Relaxed structures: InAlPAs

A uniaxial stress strained InAlPAs along [1-100]. Positive strain is tensile. Indices refer to the conventional cell of the ordered crystal (P3m1). The atoms and the rest of the lattice relaxed, so that the only stress is the imposed one.

InAlPAs (P3m1), relaxed in HSE06 (VASP):
{"group": "P3m1", "cell": {"a": 4.071, "c": 6.736}, "sites": [["Al", "1a", 0, 0, 0.0198], ["As", "1a", 0, 0, 0.6557], ["In", "1b", "1/3", "2/3", 0.5022], ["P", "1b", "1/3", "2/3", 0.1224]]}

InAlPAs (P3m1), relaxed in BLYP (VASP):
{"group": "P3m1", "cell": {"a": 4.173, "c": 6.925}, "sites": [["Al", "1a", 0, 0, 0.9808], ["As", "1a", 0, 0, 0.3432], ["In", "1c", "2/3", "1/3", 0.4976], ["P", "1c", "2/3", "1/3", 0.8784]]}

InAlPAs (P3m1), relaxed in r2SCAN+D3(BJ) (VASP):
{"group": "P3m1", "cell": {"a": 4.051, "c": 6.719}, "sites": [["Al", "1b", "1/3", "2/3", 0.9801], ["As", "1b", "1/3", "2/3", 0.3432], ["In", "1c", "2/3", "1/3", 0.4986], ["P", "1c", "2/3", "1/3", 0.8781]]}

InAlPAs (P3m1), -3% uniaxial strain along [1-100], relaxed in HSE06 (VASP):
{"group": "Cm", "cell": {"a": 6.839, "b": 4.117, "c": 6.765, "beta": 90.04}, "sites": [["Al", "2a", 0.1646, 0.5, 0.019], ["As", "2a", 0.1739, 0.5, 0.6571], ["In", "2a", 0.334, 0, 0.5007], ["P", "2a", 0.3275, 0, 0.1232]]}

InAlPAs (P3m1), -3% uniaxial strain along [1-100], relaxed in PBEsol (GPAW):
{"group": "Cm", "cell": {"a": 6.826, "b": 4.112, "c": 6.751, "beta": 90.09}, "sites": [["Al", "2a", 0.1639, 0.5, 0.0198], ["As", "2a", 0.1749, 0.5, 0.6568], ["In", "2a", 0.3347, 0, 0.5], ["P", "2a", 0.3265, 0, 0.1234]]}

InAlPAs (P3m1), -3% uniaxial strain along [1-100], relaxed in r2SCAN (VASP):
{"group": "Cm", "cell": {"a": 6.839, "b": 4.117, "c": 6.775, "beta": 90.05}, "sites": [["Al", "2a", 0.1646, 0.5, 0.0189], ["As", "2a", 0.174, 0.5, 0.6578], ["In", "2a", 0.334, 0, 0.5004], ["P", "2a", 0.3275, 0, 0.1229]]}

InAlPAs (P3m1), -3% uniaxial strain along [1-100], relaxed in r2SCAN+D3(BJ) (VASP):
{"group": "Cm", "cell": {"a": 6.806, "b": 4.098, "c": 6.746, "beta": 90.06}, "sites": [["Al", "2a", 0.1644, 0.5, 0.0191], ["As", "2a", 0.1744, 0.5, 0.6582], ["In", "2a", 0.3342, 0, 0.4999], ["P", "2a", 0.327, 0, 0.1227]]}

InAlPAs (P3m1), -1.5% uniaxial strain along [1-100], relaxed in HSE06 (VASP):
{"group": "Cm", "cell": {"a": 6.945, "b": 4.093, "c": 6.751, "beta": 90.01}, "sites": [["Al", "2a", 0.1657, 0.5, 0.0194], ["As", "2a", 0.1701, 0.5, 0.6564], ["In", "2a", 0.3336, 0, 0.5014], ["P", "2a", 0.3306, 0, 0.1228]]}

InAlPAs (P3m1), -1.5% uniaxial strain along [1-100], relaxed in PBEsol (GPAW):
{"group": "Cm", "cell": {"a": 6.931, "b": 4.086, "c": 6.737, "beta": 90.03}, "sites": [["Al", "2a", 0.3346, 0, 0.9797], ["As", "2a", 0.3295, 0, 0.3439], ["In", "2a", 0.1661, 0.5, 0.4993], ["P", "2a", 0.1698, 0.5, 0.877]]}

InAlPAs (P3m1), -1.5% uniaxial strain along [1-100], relaxed in r2SCAN (VASP):
{"group": "Cm", "cell": {"a": 6.945, "b": 4.093, "c": 6.762, "beta": 90.01}, "sites": [["Al", "2a", 0.3344, 0, 0.9807], ["As", "2a", 0.3299, 0, 0.3429], ["In", "2a", 0.1664, 0.5, 0.4989], ["P", "2a", 0.1694, 0.5, 0.8775]]}

InAlPAs (P3m1), -1.5% uniaxial strain along [1-100], relaxed in r2SCAN+D3(BJ) (VASP):
{"group": "Cm", "cell": {"a": 6.911, "b": 4.073, "c": 6.734, "beta": 90.02}, "sites": [["Al", "2a", 0.1656, 0.5, 0.0195], ["As", "2a", 0.1703, 0.5, 0.6575], ["In", "2a", 0.3337, 0, 0.5006], ["P", "2a", 0.3304, 0, 0.1223]]}

InAlPAs (P3m1), +1.5% uniaxial strain along [1-100], relaxed in HSE06 (VASP):
{"group": "Cm", "cell": {"a": 7.156, "b": 4.051, "c": 6.719, "beta": 90.01}, "sites": [["Al", "2a", 0.3324, 0, 0.9799], ["As", "2a", 0.3364, 0, 0.345], ["In", "2a", 0.1669, 0.5, 0.497], ["P", "2a", 0.1643, 0.5, 0.878]]}

InAlPAs (P3m1), +1.5% uniaxial strain along [1-100], relaxed in PBEsol (GPAW):
{"group": "Cm", "cell": {"a": 7.142, "b": 4.041, "c": 6.703, "beta": 90.01}, "sites": [["Al", "2a", 0.3322, 0, 0.0212], ["As", "2a", 0.3367, 0, 0.6546], ["In", "2a", 0.1671, 0.5, 0.5022], ["P", "2a", 0.1639, 0.5, 0.122]]}

InAlPAs (P3m1), +1.5% uniaxial strain along [1-100], relaxed in r2SCAN (VASP):
{"group": "Cm", "cell": {"a": 7.156, "b": 4.05, "c": 6.731, "beta": 90.0}, "sites": [["Al", "2a", 0.3324, 0, 0.98], ["As", "2a", 0.3364, 0, 0.3443], ["In", "2a", 0.1669, 0.5, 0.4974], ["P", "2a", 0.1643, 0.5, 0.8783]]}

InAlPAs (P3m1), +1.5% uniaxial strain along [1-100], relaxed in r2SCAN+D3(BJ) (VASP):
{"group": "Cm", "cell": {"a": 7.121, "b": 4.03, "c": 6.702, "beta": 90.0}, "sites": [["Al", "2a", 0.3324, 0, 0.0203], ["As", "2a", 0.3365, 0, 0.6561], ["In", "2a", 0.1669, 0.5, 0.5022], ["P", "2a", 0.1642, 0.5, 0.1215]]}

InAlPAs (P3m1), +3% uniaxial strain along [1-100], relaxed in HSE06 (VASP):
{"group": "Cm", "cell": {"a": 7.262, "b": 4.032, "c": 6.701, "beta": 90.03}, "sites": [["Al", "2a", 0.3314, 0, 0.9796], ["As", "2a", 0.3391, 0, 0.3458], ["In", "2a", 0.1672, 0.5, 0.4962], ["P", "2a", 0.1623, 0.5, 0.8784]]}

InAlPAs (P3m1), +3% uniaxial strain along [1-100], relaxed in PBEsol (GPAW):
{"group": "Cm", "cell": {"a": 7.248, "b": 4.022, "c": 6.684, "beta": 90.01}, "sites": [["Al", "2a", 0.3312, 0, 0.9784], ["As", "2a", 0.3397, 0, 0.3461], ["In", "2a", 0.1676, 0.5, 0.497], ["P", "2a", 0.1616, 0.5, 0.8785]]}

InAlPAs (P3m1), +3% uniaxial strain along [1-100], relaxed in r2SCAN (VASP):
{"group": "Cm", "cell": {"a": 7.262, "b": 4.032, "c": 6.714, "beta": 90.03}, "sites": [["Al", "2a", 0.3314, 0, 0.9797], ["As", "2a", 0.3392, 0, 0.345], ["In", "2a", 0.1672, 0.5, 0.4966], ["P", "2a", 0.1622, 0.5, 0.8787]]}

InAlPAs (P3m1), +3% uniaxial strain along [1-100], relaxed in BLYP (VASP):
{"group": "Cm", "cell": {"a": 7.444, "b": 4.139, "c": 6.896, "beta": 90.08}, "sites": [["Al", "2a", 0.3312, 0, 0.9804], ["As", "2a", 0.3384, 0, 0.3446], ["In", "2a", 0.1672, 0.5, 0.4962], ["P", "2a", 0.1632, 0.5, 0.8788]]}

InAlPAs (P3m1), +3% uniaxial strain along [1-100], relaxed in r2SCAN+D3(BJ) (VASP):
{"group": "Cm", "cell": {"a": 7.227, "b": 4.011, "c": 6.685, "beta": 90.01}, "sites": [["Al", "2a", 0.3314, 0, 0.9794], ["As", "2a", 0.3394, 0, 0.3447], ["In", "2a", 0.1672, 0.5, 0.497], ["P", "2a", 0.162, 0.5, 0.879]]}

InAlPAs (P3m1), +3% uniaxial strain along [1-100], other dimensions held, relaxed in HSE06 (VASP):
{"group": "Cm", "cell": {"a": 7.262, "b": 4.071, "c": 6.736, "beta": 90.0}, "sites": [["Al", "2a", 0.3319, 0, 0.9799], ["As", "2a", 0.3377, 0, 0.3461], ["In", "2a", 0.167, 0.5, 0.4959], ["P", "2a", 0.1634, 0.5, 0.8781]]}

InAlPAs (P3m1), +3% uniaxial strain along [1-100], other dimensions held, relaxed in PBEsol (GPAW):
{"group": "Cm", "cell": {"a": 7.248, "b": 4.063, "c": 6.721, "beta": 90.0}, "sites": [["Al", "2a", 0.3318, 0, 0.9788], ["As", "2a", 0.3379, 0, 0.3464], ["In", "2a", 0.1672, 0.5, 0.4966], ["P", "2a", 0.1631, 0.5, 0.8781]]}

InAlPAs (P3m1), +3% uniaxial strain along [1-100], other dimensions held, relaxed in r2SCAN (VASP):
{"group": "Cm", "cell": {"a": 7.262, "b": 4.071, "c": 6.748, "beta": 90.0}, "sites": [["Al", "2a", 0.3318, 0, 0.9801], ["As", "2a", 0.3378, 0, 0.3453], ["In", "2a", 0.1671, 0.5, 0.4963], ["P", "2a", 0.1634, 0.5, 0.8784]]}

InAlPAs (P3m1), +3% uniaxial strain along [1-100], other dimensions held, relaxed in r2SCAN+D3(BJ) (VASP):
{"group": "Cm", "cell": {"a": 7.227, "b": 4.051, "c": 6.719, "beta": 90.0}, "sites": [["Al", "2a", 0.332, 0, 0.9797], ["As", "2a", 0.3377, 0, 0.345], ["In", "2a", 0.167, 0.5, 0.4967], ["P", "2a", 0.1633, 0.5, 0.8786]]}
